Computed properties of Sb2AsBrI2 (Pmn21)

The starting structure is that of SbSI (Pnma), with S replaced by equal parts of As and Br in one ordered arrangement.

How was it computed?
Our DFT code relaxed the cell in PBE+D3(BJ), with our DFT code's soft PAW datasets, plane waves to 420 eV, Gaussian smearing of 0.02 eV. That geometry also served for the hybrid HSE06@PBE (GPAW). A copy was also relaxed with the machine-learned potential PET-OMat-S+D3(BJ).

Computing times, on virtual CPUs of a shared Intel Xeon (Granite Rapids) server
Method | k-points | One run
PBE+D3(BJ) (our DFT code) | 6×3×3 | 3.5 min on 1 CPU
HSE06@PBE (GPAW) | 3×2×2 | not given
PET-OMat-S+D3(BJ) | n/a | under 1 s on 1 CPU
One run is the wall time to compute the 12-atom cell from scratch, at fixed geometry with those k-points, plus any analysis of its bands, orbitals and charges, which differs between methods.

A machine-learned potential finds that this structure, once disturbed, distorts and gains at least 46 meV per atom. The HSE06@PBE k-mesh misses a band edge, which was reached by a step of 0.37 eV along the PBE+D3(BJ) bands. Spin-orbit coupling is left out of the properties listed below, though the crystal holds I. The formation energy's elemental references include the Br2 molecule and the I2 molecule. In PBE+D3(BJ), the conduction edge lies off the points of symmetry and was only roughly located, which at times puts the electron mass 10% or more off.

Where are the atoms?
Orthorhombic, Pmn21 (No. 31), with a = 4.146 Å, b = 8.878 Å, c = 10.183 Å
As 2a (0, 0.431, 0.5532)
Br 2a (0, 0.908, 0.9386)
Sb 2a (0, 0.151, 0.6373), 2a (0, 0.604, 0.8733)
I 2a (0, 0.753, 0.3347), 2a (0, 0.229, 0.1628)

What does the calculation predict?
Property | PBE+D3(BJ) | HSE06@PBE | PET-OMat-S+D3(BJ)
Band gap (eV) | 0.33 | 0.68 | n/a
Formation energy (eV/atom) | −0.352 | n/a | −0.361
Volume per atom (Å³) | 31.23 | n/a | 31.10
Harmonic-mean electron mass (m_e) | 0.395 | n/a | n/a

In PBE+D3(BJ) the gap is nearly direct; the conduction edge is mainly Sb p. In VASP, PBE+D3(BJ) gives a harmonic-mean electron mass of 0.353 m_e.

What is known of its stability?
At 0 K, PET-OMat-S+D3(BJ) finds it unstable against strain.